Relaxed structures: NiPt

The crystal structure of NiPt at 1.5 GPa was changed from CuPt type to P-6m2, Cmmm or CsCl type. The composition was held, and the atoms and the lattice relaxed at 1.5 GPa within each structure's symmetry.

NiPt (R-3m), at 1.5 GPa, spin-polarized, relaxed in PBEsol:
{"group": "R-3m", "cell": {"a": 2.673, "c": 12.54}, "sites": [["Ni", "3b", 0, 0, 0.5], ["Pt", "3a", 0, 0, 0]]}

NiPt (Pm-3m), at 1.5 GPa, relaxed in PBEsol:
{"group": "Pm-3m", "cell": {"a": 2.938}, "sites": [["Ni", "1a", 0, 0, 0], ["Pt", "1b", 0.5, 0.5, 0.5]]}
